Computed properties of In4Ga2As3Sb3 (C2)

In4Ga2As3Sb3 was built from In4Ga2P3Sb3 (C2; itself made from InP by substitution) by replacing P by As.

Method
Structure relaxed by PBEsol in the program VASP. Relaxed separately: the machine-learned potential PET-MAD-S 1.6.

Computing times, on virtual CPUs of a shared server
Method | k-points | One run
PBEsol (VASP) | 5×5×4 | 3.8 min on 4 CPUs
rSCAN (VASP) | 5×5×4 | 6.1 min on 8 CPUs
HSE06 (VASP) | 3×3×2 | 5.8 min on 16 CPUs
PET-MAD-S 1.6 | n/a | under 1 s on 1 CPU
One run is the wall time to compute the 12-atom cell from scratch, at fixed geometry with those k-points, plus any analysis of its bands, orbitals and charges, which differs between methods.

Structure
The crystal is monoclinic (C2). Its primitive cell in POSCAR format:
In4Ga2As3Sb3
1.0
9.202 -3.093 -0.032
9.202 3.093 -0.032
-0.0215 0 6.1621
As Ga In Sb
3 2 4 3
Direct
0.8364 0.4836 0.4824
0.5164 0.1636 0.5176
0.6826 0.3174 0
0.8183 0.0216 0.7581
0.9784 0.1817 0.2419
0.1677 0.327 0.72
0.5172 0.6489 0.7543
0.3511 0.4828 0.2457
0.673 0.8323 0.28
0.1453 0.8547 0.5
0.9913 0.6777 0.9823
0.3223 0.0087 0.0177

In has 2 As at 2.64 to 2.66 and 2 Sb at 2.79 to 2.82 Å; Ga has 2 As at 2.48 to 2.49 and 2 Sb at 2.64 to 2.66 Å.

Stability
At 0 K, PET-MAD-S 1.6 finds no imaginary vibration in a supercell of 24 atoms.

Properties
Method | Formation energy (eV/atom) | Volume per atom (Å³) | Bulk modulus (GPa)
PBEsol | −0.142 | 29.23 | n/a
PET-MAD-S 1.6 | −0.291 | 29.45 | 50

It has no band gap in PBEsol.